Relaxed structures: PbFCl

In PbFCl, every Pb atom was replaced by Ca, Sr, Sn or Ba. Each began in the structure of PbFCl, and the atoms and the lattice relaxed within its symmetry.

SnFCl (P4/nmm), unstable to distortion according to a learned potential, relaxed in PBE (VASP):
{"group": "P4/nmm", "origin": 2, "cell": {"a": 4.031, "c": 7.505}, "sites": [["Cl", "2c", 0.25, 0.25, 0.3449], ["F", "2a", 0.25, 0.75, 0], ["Sn", "2c", 0.25, 0.25, 0.7997]]}

BaFCl (P4/nmm), held on the lattice of PbFCl, relaxed in PBE (VASP):
{"group": "P4/nmm", "origin": 2, "cell": {"a": 4.144, "c": 7.367}, "sites": [["Ba", "2c", 0.25, 0.25, 0.7873], ["Cl", "2c", 0.25, 0.25, 0.3619], ["F", "2a", 0.25, 0.75, 0]]}
